Relaxed structures: Y6Co4NiPd

A uniaxial stress strained Y6Co4NiPd along [100]. Positive strain is tensile. Indices refer to the conventional cell of the ordered crystal (I4/mmm). On the tetragonal axes of the simpler crystal in which Pd and Ni aren't told apart, [100] is of the type <110>. The atoms and the rest of the lattice relaxed, so that the only stress is the imposed one.

Y6Co4NiPd (I4/mmm), -2.4% uniaxial strain along [100], spin-polarized, relaxed in r2SCAN:
{"group": "Immm", "cell": {"a": 4.71, "b": 4.863, "c": 20.471}, "sites": [["Co", "4j", 0, 0.5, 0.1658], ["Co", "4j", 0, 0.5, 0.3348], ["Ni", "2b", 0, 0.5, 0.5], ["Pd", "2d", 0, 0.5, 0], ["Y", "4i", 0, 0, 0.0853], ["Y", "4i", 0, 0, 0.2498], ["Y", "4i", 0, 0, 0.4143]]}

Y6Co4NiPd (I4/mmm), -2.4% uniaxial strain along [100], spin-polarized, relaxed in PBEsol:
{"group": "Immm", "cell": {"a": 4.598, "b": 4.731, "c": 20.269}, "sites": [["Co", "4j", 0, 0.5, 0.1674], ["Co", "4j", 0, 0.5, 0.3331], ["Ni", "2b", 0, 0.5, 0.5], ["Pd", "2d", 0, 0.5, 0], ["Y", "4i", 0, 0, 0.087], ["Y", "4i", 0, 0, 0.2498], ["Y", "4i", 0, 0, 0.4125]]}

Y6Co4NiPd (I4/mmm), -2.4% uniaxial strain along [100], spin-polarized, relaxed in HISS:
{"group": "Immm", "cell": {"a": 4.791, "b": 4.934, "c": 21.011}, "sites": [["Co", "4j", 0, 0.5, 0.1667], ["Co", "4j", 0, 0.5, 0.3346], ["Ni", "2b", 0, 0.5, 0.5], ["Pd", "2d", 0, 0.5, 0], ["Y", "4i", 0, 0, 0.0857], ["Y", "4i", 0, 0, 0.25], ["Y", "4i", 0, 0, 0.4144]]}

Y6Co4NiPd (I4/mmm), -2.4% uniaxial strain along [100], spin-polarized, relaxed in HSE06:
{"group": "Immm", "cell": {"a": 4.763, "b": 4.909, "c": 20.811}, "sites": [["Co", "4j", 0, 0.5, 0.1661], ["Co", "4j", 0, 0.5, 0.335], ["Ni", "2b", 0, 0.5, 0.5], ["Pd", "2d", 0, 0.5, 0], ["Y", "4i", 0, 0, 0.0849], ["Y", "4i", 0, 0, 0.2499], ["Y", "4i", 0, 0, 0.4149]]}

Y6Co4NiPd (I4/mmm), -1.2% uniaxial strain along [100], spin-polarized, relaxed in r2SCAN:
{"group": "Immm", "cell": {"a": 4.768, "b": 4.844, "c": 20.412}, "sites": [["Co", "4j", 0, 0.5, 0.1657], ["Co", "4j", 0, 0.5, 0.3349], ["Ni", "2b", 0, 0.5, 0.5], ["Pd", "2d", 0, 0.5, 0], ["Y", "4i", 0, 0, 0.0853], ["Y", "4i", 0, 0, 0.2499], ["Y", "4i", 0, 0, 0.4145]]}

Y6Co4NiPd (I4/mmm), -1.2% uniaxial strain along [100], spin-polarized, relaxed in PBEsol:
{"group": "Immm", "cell": {"a": 4.654, "b": 4.725, "c": 20.141}, "sites": [["Co", "4j", 0, 0.5, 0.1671], ["Co", "4j", 0, 0.5, 0.3334], ["Ni", "2b", 0, 0.5, 0.5], ["Pd", "2d", 0, 0.5, 0], ["Y", "4i", 0, 0, 0.0869], ["Y", "4i", 0, 0, 0.2499], ["Y", "4i", 0, 0, 0.4129]]}

Y6Co4NiPd (I4/mmm), -1.2% uniaxial strain along [100], spin-polarized, relaxed in HISS:
{"group": "Immm", "cell": {"a": 4.849, "b": 4.92, "c": 20.959}, "sites": [["Co", "4j", 0, 0.5, 0.1667], ["Co", "4j", 0, 0.5, 0.3346], ["Ni", "2b", 0, 0.5, 0.5], ["Pd", "2d", 0, 0.5, 0], ["Y", "4i", 0, 0, 0.0856], ["Y", "4i", 0, 0, 0.25], ["Y", "4i", 0, 0, 0.4144]]}

Y6Co4NiPd (I4/mmm), -1.2% uniaxial strain along [100], spin-polarized, relaxed in HSE06:
{"group": "Immm", "cell": {"a": 4.822, "b": 4.895, "c": 20.752}, "sites": [["Co", "4j", 0, 0.5, 0.166], ["Co", "4j", 0, 0.5, 0.335], ["Ni", "2b", 0, 0.5, 0.5], ["Pd", "2d", 0, 0.5, 0], ["Y", "4i", 0, 0, 0.0849], ["Y", "4i", 0, 0, 0.25], ["Y", "4i", 0, 0, 0.4151]]}

Y6Co4NiPd (I4/mmm), +1.2% uniaxial strain along [100], spin-polarized, relaxed in r2SCAN:
{"group": "Immm", "cell": {"a": 4.808, "b": 4.884, "c": 20.311}, "sites": [["Co", "4j", 0, 0.5, 0.1656], ["Co", "4j", 0, 0.5, 0.3351], ["Ni", "2b", 0, 0.5, 0.5], ["Pd", "2d", 0, 0.5, 0], ["Y", "4i", 0, 0, 0.0851], ["Y", "4i", 0, 0, 0.2499], ["Y", "4i", 0, 0, 0.4147]]}

Y6Co4NiPd (I4/mmm), +1.2% uniaxial strain along [100], spin-polarized, relaxed in PBEsol:
{"group": "Immm", "cell": {"a": 4.693, "b": 4.767, "c": 19.983}, "sites": [["Co", "4j", 0, 0.5, 0.1668], ["Co", "4j", 0, 0.5, 0.3338], ["Ni", "2b", 0, 0.5, 0.5], ["Pd", "2d", 0, 0.5, 0], ["Y", "4i", 0, 0, 0.0866], ["Y", "4i", 0, 0, 0.2499], ["Y", "4i", 0, 0, 0.4132]]}

Y6Co4NiPd (I4/mmm), +1.2% uniaxial strain along [100], spin-polarized, relaxed in HISS:
{"group": "Immm", "cell": {"a": 4.898, "b": 4.967, "c": 20.858}, "sites": [["Co", "4j", 0, 0.5, 0.1666], ["Co", "4j", 0, 0.5, 0.3348], ["Ni", "2b", 0, 0.5, 0.5], ["Pd", "2d", 0, 0.5, 0], ["Y", "4i", 0, 0, 0.0854], ["Y", "4i", 0, 0, 0.25], ["Y", "4i", 0, 0, 0.4146]]}

Y6Co4NiPd (I4/mmm), +1.2% uniaxial strain along [100], spin-polarized, relaxed in HSE06:
{"group": "Immm", "cell": {"a": 4.867, "b": 4.939, "c": 20.654}, "sites": [["Co", "4j", 0, 0.5, 0.166], ["Co", "4j", 0, 0.5, 0.3351], ["Ni", "2b", 0, 0.5, 0.5], ["Pd", "2d", 0, 0.5, 0], ["Y", "4i", 0, 0, 0.0848], ["Y", "4i", 0, 0, 0.25], ["Y", "4i", 0, 0, 0.4152]]}

Y6Co4NiPd (I4/mmm), +2.4% uniaxial strain along [100], spin-polarized, relaxed in r2SCAN:
{"group": "Immm", "cell": {"a": 4.79, "b": 4.942, "c": 20.27}, "sites": [["Co", "4j", 0, 0.5, 0.1656], ["Co", "4j", 0, 0.5, 0.3352], ["Ni", "2b", 0, 0.5, 0.5], ["Pd", "2d", 0, 0.5, 0], ["Y", "4i", 0, 0, 0.0849], ["Y", "4i", 0, 0, 0.2499], ["Y", "4i", 0, 0, 0.4147]]}

Y6Co4NiPd (I4/mmm), +2.4% uniaxial strain along [100], spin-polarized, relaxed in PBEsol:
{"group": "Immm", "cell": {"a": 4.674, "b": 4.824, "c": 19.928}, "sites": [["Co", "4j", 0, 0.5, 0.1667], ["Co", "4j", 0, 0.5, 0.3339], ["Ni", "2b", 0, 0.5, 0.5], ["Pd", "2d", 0, 0.5, 0], ["Y", "4i", 0, 0, 0.0863], ["Y", "4i", 0, 0, 0.2498], ["Y", "4i", 0, 0, 0.4132]]}

Y6Co4NiPd (I4/mmm), +2.4% uniaxial strain along [100], spin-polarized, relaxed in HISS:
{"group": "Immm", "cell": {"a": 4.889, "b": 5.026, "c": 20.808}, "sites": [["Co", "4j", 0, 0.5, 0.1666], ["Co", "4j", 0, 0.5, 0.3348], ["Ni", "2b", 0, 0.5, 0.5], ["Pd", "2d", 0, 0.5, 0], ["Y", "4i", 0, 0, 0.0853], ["Y", "4i", 0, 0, 0.25], ["Y", "4i", 0, 0, 0.4147]]}

Y6Co4NiPd (I4/mmm), +2.4% uniaxial strain along [100], spin-polarized, relaxed in HSE06:
{"group": "Immm", "cell": {"a": 4.858, "b": 4.998, "c": 20.647}, "sites": [["Co", "4j", 0, 0.5, 0.1661], ["Co", "4j", 0, 0.5, 0.3351], ["Ni", "2b", 0, 0.5, 0.5], ["Pd", "2d", 0, 0.5, 0], ["Y", "4i", 0, 0, 0.0851], ["Y", "4i", 0, 0, 0.25], ["Y", "4i", 0, 0, 0.4148]]}

Y6Co4NiPd (I4/mmm), +2.4% uniaxial strain along [100], other dimensions held, spin-polarized, relaxed in r2SCAN:
{"group": "Immm", "cell": {"a": 4.826, "b": 4.942, "c": 20.358}, "sites": [["Co", "4j", 0, 0.5, 0.1655], ["Co", "4j", 0, 0.5, 0.3352], ["Ni", "2b", 0, 0.5, 0.5], ["Pd", "2d", 0, 0.5, 0], ["Y", "4i", 0, 0, 0.0849], ["Y", "4i", 0, 0, 0.2499], ["Y", "4i", 0, 0, 0.4148]]}

Y6Co4NiPd (I4/mmm), +2.4% uniaxial strain along [100], other dimensions held, spin-polarized, relaxed in PBEsol:
{"group": "Immm", "cell": {"a": 4.711, "b": 4.824, "c": 20.051}, "sites": [["Co", "4j", 0, 0.5, 0.1666], ["Co", "4j", 0, 0.5, 0.334], ["Ni", "2b", 0, 0.5, 0.5], ["Pd", "2d", 0, 0.5, 0], ["Y", "4i", 0, 0, 0.0864], ["Y", "4i", 0, 0, 0.2499], ["Y", "4i", 0, 0, 0.4132]]}

Y6Co4NiPd (I4/mmm), +2.4% uniaxial strain along [100], other dimensions held, spin-polarized, relaxed in HISS:
{"group": "Immm", "cell": {"a": 4.908, "b": 5.026, "c": 20.912}, "sites": [["Co", "4j", 0, 0.5, 0.1666], ["Co", "4j", 0, 0.5, 0.3349], ["Ni", "2b", 0, 0.5, 0.5], ["Pd", "2d", 0, 0.5, 0], ["Y", "4i", 0, 0, 0.0853], ["Y", "4i", 0, 0, 0.25], ["Y", "4i", 0, 0, 0.4148]]}

Y6Co4NiPd (I4/mmm), +2.4% uniaxial strain along [100], other dimensions held, spin-polarized, relaxed in HSE06:
{"group": "Immm", "cell": {"a": 4.881, "b": 4.998, "c": 20.7}, "sites": [["Co", "4j", 0, 0.5, 0.1661], ["Co", "4j", 0, 0.5, 0.3352], ["Ni", "2b", 0, 0.5, 0.5], ["Pd", "2d", 0, 0.5, 0], ["Y", "4i", 0, 0, 0.0852], ["Y", "4i", 0, 0, 0.25], ["Y", "4i", 0, 0, 0.4148]]}
